Relaxed structures: Ge2BiNbO6

In Ge2BiNbO6, every Bi atom was replaced by Ti, Ru or La. Each began in the structure of Ge2BiNbO6, and the atoms and the lattice relaxed within its symmetry.

Ge2BiNbO6 (R3), relaxed in vdW-DF2 (VASP):
{"group": "R3", "cell": {"a": 5.631, "c": 19.032}, "sites": [["Bi", "3a", 0, 0, 0.3394], ["Ge", "3a", 0, 0, 0.1097], ["Ge", "3a", 0, 0, 0.8892], ["Nb", "3a", 0, 0, 0.6624], ["O", "9b", 0.016, 0.3857, 0.3938], ["O", "9b", 0.018, 0.6355, 0.2726]]}

Ge2TiNbO6 (R3), unstable to distortion according to a learned potential, relaxed in rVV10 (our DFT code):
{"group": "R3", "cell": {"a": 5.105, "c": 19.281}, "sites": [["Ge", "3a", 0, 0, 0.1111], ["Ge", "3a", 0, 0, 0.8888], ["Nb", "3a", 0, 0, 0.3335], ["O", "9b", 0.0047, 0.6687, 0.3911], ["O", "9b", 0.0051, 0.3365, 0.2756], ["Ti", "3a", 0, 0, 0.6664]]}

Ge2TiNbO6 (R3), unstable to distortion according to a learned potential, relaxed in vdW-DF2 (VASP):
{"group": "R3", "cell": {"a": 5.187, "c": 20.272}, "sites": [["Ge", "3a", 0, 0, 0.1064], ["Ge", "3a", 0, 0, 0.8937], ["Nb", "3a", 0, 0, 0.6663], ["O", "9b", 0.0019, 0.3397, 0.055], ["O", "9b", 0.002, 0.6625, 0.945], ["Ti", "3a", 0, 0, 0.3338]]}

Ge2RuNbO6 (R3), spin-polarized, relaxed in rVV10 (our DFT code):
{"group": "R3", "cell": {"a": 5.001, "c": 19.903}, "sites": [["Ge", "3a", 0, 0, 0.1122], ["Ge", "3a", 0, 0, 0.8878], ["Nb", "3a", 0, 0, 0.3332], ["O", "9b", 0.0007, 0.661, 0.726], ["O", "9b", 0.001, 0.3387, 0.6074], ["Ru", "3a", 0, 0, 0.6668]]}

Ge2RuNbO6 (R3), spin-polarized, relaxed in vdW-DF2 (VASP):
{"group": "R3", "cell": {"a": 5.123, "c": 20.873}, "sites": [["Ge", "3a", 0, 0, 0.1067], ["Ge", "3a", 0, 0, 0.8933], ["Nb", "3a", 0, 0, 0.6667], ["O", "9b", 0.0024, 0.3416, 0.3893], ["O", "9b", 0.0024, 0.6604, 0.2773], ["Ru", "3a", 0, 0, 0.3333]]}

Ge2LaNbO6 (R3), unstable to distortion according to a learned potential, relaxed in rVV10 (our DFT code):
{"group": "R3", "cell": {"a": 5.945, "c": 14.367}, "sites": [["Ge", "3a", 0, 0, 0.143], ["Ge", "3a", 0, 0, 0.846], ["La", "3a", 0, 0, 0.3773], ["Nb", "3a", 0, 0, 0.6403], ["O", "9b", 0.0202, 0.2633, 0.7498], ["O", "9b", 0.1159, 0.7764, 0.248]]}

Ge2LaNbO6 (R3), unstable to distortion according to a learned potential, relaxed in vdW-DF2 (VASP) (doubtful: it relaxed to a cell whose proportions differ from the given one's by over 8%):
{"group": "R3", "cell": {"a": 5.982, "c": 15.518}, "sites": [["Ge", "3a", 0, 0, 0.1627], ["Ge", "3a", 0, 0, 0.861], ["La", "3a", 0, 0, 0.6329], ["Nb", "3a", 0, 0, 0.3584], ["O", "9b", 0.0096, 0.5656, 0.0766], ["O", "9b", 0.0905, 0.3883, 0.9184]]}
